Relaxed structures: TiN

In TiN, a fraction x of the N atoms was replaced by C. Every composition used one cell of 6 atoms with 3 of these sites, and the atoms and the lattice relaxed.

TiN (I4/mmm), relaxed in PBEsol (VASP):
{"group": "I4/mmm", "cell": {"a": 2.975, "c": 4.203}, "sites": [["N", "2b", 0, 0, 0.5], ["Ti", "2a", 0, 0, 0]]}
